Relaxed structures: IrPt3Si4

In IrPt3Si4, one Ir atom in 4 was replaced by Mn, Co or Ni. All runs used one cell of 32 atoms, in which the atoms and the lattice relaxed.

Mn substituting for Ir in IrPt3Si4 (Pm), 1 in 4, spin-polarized, relaxed in PBE:
32
Lattice="-5.5037 0 -6.0268 5.5413 0 -6.0619 -5.5225 -7.1693 0.0176" pbc="T T T"
Pt -2.699 -5.376 -10.242
Pt -2.701 -1.761 -10.248
Si -4.541 -3.569 -9.514
Si 0.99 0 -9.528
Si -6.433 -5.347 -8.521
Si -0.911 -1.822 -8.539
Pt -2.753 -3.567 -7.869
Pt -2.746 0 -7.861
Pt 2.806 0 -7.877
Ir 0.022 0 -7.256
Ir -0.001 -3.667 -7.237
Ir -5.524 -3.503 -7.22
Si -3.786 -5.368 -6.562
Si -3.81 -1.762 -6.572
Si 1.736 -1.801 -6.58
Si -1.746 -3.595 -5.559
Si -1.723 0 -5.572
Si 3.858 0 -5.619
Si -7.268 -3.574 -5.541
Pt -5.489 -5.372 -4.88
Pt 0.035 -5.387 -4.858
Pt 0.034 -1.797 -4.897
Pt -5.487 -1.783 -4.841
Pt -2.72 -5.408 -4.204
Pt -2.717 -1.794 -4.198
Si -4.56 -3.6 -3.47
Si 0.892 0 -3.392
Si -6.457 -5.467 -2.484
Si -0.935 -1.702 -2.501
Pt -2.772 -3.602 -1.824
Mn 0.026 0 -1.153
Si -3.828 -5.408 -0.528

Co substituting for Ir in IrPt3Si4 (Pm), 1 in 4, relaxed in PBE:
32
Lattice="-5.5026 0 -5.9881 5.5435 0 -6.026 -5.5231 -7.1989 0.019" pbc="T T T"
Pt -2.701 -5.395 -10.163
Pt -2.693 -1.787 -10.175
Si -4.54 -3.606 -9.469
Si 0.998 0 -9.466
Si -6.436 -5.393 -8.468
Si -0.913 -1.806 -8.487
Pt -2.753 -3.593 -7.815
Pt -2.776 0 -7.821
Pt 2.834 0 -7.836
Ir -5.521 -3.56 -7.179
Ir 0.002 -3.638 -7.198
Ir 0.021 0 -7.19
Si -3.777 -5.402 -6.514
Si -3.813 -1.776 -6.547
Si 1.746 -1.797 -6.533
Si 3.85 0 -5.58
Si -7.261 -3.599 -5.497
Si -1.738 -3.6 -5.516
Si -1.737 0 -5.526
Pt 0.032 -5.436 -4.869
Pt -5.491 -1.763 -4.85
Pt -5.489 -5.393 -4.83
Pt 0.034 -1.806 -4.849
Pt -2.713 -5.412 -4.168
Pt -2.722 -1.804 -4.156
Si -4.56 -3.593 -3.462
Si 0.903 0 -3.395
Si -0.915 -1.721 -2.453
Si -6.438 -5.478 -2.434
Pt -2.773 -3.606 -1.808
Co 0.006 0 -1.181
Si -3.833 -5.423 -0.54

Ni substituting for Ir in IrPt3Si4 (Pm), 1 in 4, relaxed in PBE:
32
Lattice="-5.5233 0 -5.9869 5.5576 0 -6.0187 -5.5405 -7.204 0.0159" pbc="T T T"
Pt -2.728 -5.396 -10.164
Pt -2.699 -1.798 -10.158
Si -4.559 -3.612 -9.471
Si 0.991 0 -9.447
Si -6.458 -5.39 -8.452
Si -0.918 -1.814 -8.468
Pt -2.767 -3.609 -7.815
Pt -2.795 0 -7.815
Pt 2.84 0 -7.83
Ir -0.003 -3.673 -7.196
Ir -5.543 -3.531 -7.18
Ir 0.017 0 -7.18
Si -3.794 -5.407 -6.511
Si -3.797 -1.797 -6.529
Si 1.747 -1.797 -6.527
Si -7.28 -3.593 -5.498
Si -1.739 -3.611 -5.514
Si -1.746 0 -5.527
Si 3.824 0 -5.55
Pt 0.031 -5.459 -4.867
Pt 0.028 -1.822 -4.855
Pt -5.509 -1.745 -4.851
Pt -5.512 -5.382 -4.839
Pt -2.716 -5.406 -4.155
Pt -2.746 -1.808 -4.161
Si -4.576 -3.592 -3.468
Si 0.928 0 -3.42
Si -6.48 -5.477 -2.462
Si -0.94 -1.727 -2.478
Pt -2.784 -3.595 -1.812
Ni 0.004 0 -1.152
Si -3.814 -5.407 -0.527
